Crystal record: Y3Pd2Cd4 (C2/m)

Y3Pd2Cd4 was derived from Y3Pd2Zn4 (C2/m) by replacing Zn by Cd.

We optimised the atoms and lattice with plane-wave r2SCAN in VASP, keeping the symmetry. For comparison we relaxed it with PBEsol (VASP) and the machine-learned potential PET-OMAD-S.

Computing times, on virtual CPUs of a shared Intel Xeon server
Method | k-points | One run
r2SCAN (VASP) | 8×8×4 | not given
r2SCAN (GPAW) | 8×8×4 | 13 min on 8 CPUs
PBEsol (VASP) | 8×8×4 | not given
PET-OMAD-S | n/a | under 1 s on 1 CPU
One run is the wall time to compute the 9-atom cell from scratch, at fixed geometry with those k-points, plus any analysis of its bands, orbitals and charges, which differs between methods.

The cell's proportions changed by 44% as it relaxed. The density of states is a broadened average over interpolated bands, and can be 20% or more from the value at the Fermi level itself.

{"space_group": "C2/m (No. 12)", "abc_angstrom": [13.644, 3.994, 9.257], "angles": [90, 125.28, 90], "sites": [["Cd", "4i", 0.0167, 0, 0.6752], ["Cd", "4i", 0.6788, 0, 0.0066], ["Y", "2a", 0, 0, 0], ["Y", "4i", 0.3026, 0, 0.3738], ["Pd", "4i", 0.6116, 0, 0.265]]}

Method | Formation energy (eV/atom) | Volume per atom (Å³) | Bulk modulus (GPa) | Density of states at E_F (states/eV per atom)
r2SCAN | −0.564 | 22.88 | n/a | 0.44
PBEsol | −0.531 | 22.09 | n/a | 0.48
PET-OMAD-S | −0.541 | 22.02 | 72 | n/a

It has no band gap in r2SCAN.

At 0 K, PET-OMAD-S finds no imaginary vibration in a supercell of 36 atoms.